Hexagonal NbCuZn from first principles

NbCuZn was derived from NbIrZn (P-6m2) by replacing Ir by Cu.

We optimised the atoms and lattice with plane-wave r2SCAN in our DFT code, keeping the symmetry. For comparison we relaxed it with the hybrid HSE06 (our DFT code).

Computing times, on virtual CPUs of a shared AMD EPYC server
Method | k-points | One run
r2SCAN (our DFT code) | 10×10×13 | 50 s on 1 CPU
revTPSS (VASP) | 10×10×13 | not given
HSE06 (our DFT code) | 8×8×11 | 68 s on 2 CPUs
One run is the wall time to compute the 3-atom cell from scratch, at fixed geometry with those k-points, plus any analysis of its bands, orbitals and charges, which differs between methods.

The plasma energy is the unscreened one, from the bands' slopes on the Fermi surface, which was sampled on a fine grid of its own, and not on the k-mesh. It is not the plasmon's energy, which is shifted by transitions between bands. Among metals that have been measured, Drude fits to optical data mostly come within 10% of such values for simple and noble metals. They are up to about 40% lower for transition metals and their compounds, and lower still for strongly correlated ones. The mean over directions is a root mean square, and can be far from the value in any one direction: here the values in the basal plane and along c differ by a factor of up to 2.1. The resistivity is only the part that phonons cause in a perfect, ordered crystal, by the Boltzmann equation with harmonic phonons and no thermal expansion. In tests, half of 74 compounds measured 1.1 to 2 times r2SCAN's value, or 1.2 to 2.1 times PBEsol's, in part from their defects. A quarter measured more, carbides often several times as much, and a few about a third less than was computed. With a mean free path under about 3 nm a real metal's resistivity begins to saturate. That is left out, and may be why PBEsol puts titanium's and vanadium's about 25% high. Vanadium's is 60% high in r2SCAN, which makes its coupling too strong. The mean over directions is the inverse of the mean conductivity, and is near a polycrystal's value. HSE06 tends to make a metal's bands too wide and its moments too large, so a GGA is often nearer to measurement.

Method | Formation energy (eV/atom) | Volume per atom (Å³) | Resistivity from phonons at 300 K (mean over directions), in μΩ cm | Drude plasma energy (mean over directions), in eV
r2SCAN | 0.004 | 14.39 | 41.8 | 4.54
HSE06 | 0.074 | 14.58 | n/a | n/a

It has no band gap in r2SCAN. It has none in HSE06 either.

At 0 K, r2SCAN finds no imaginary vibration in a supercell of 240 atoms.

The crystal is hexagonal (P-6m2). Its primitive cell in POSCAR format:
NbCuZn
1.0
4.2462 0 0
-2.1231 3.6773 0
0 0 2.7652
Zn Nb Cu
1 1 1
Direct
0.6667 0.3333 0.5
0 0 0
0.3333 0.6667 0.5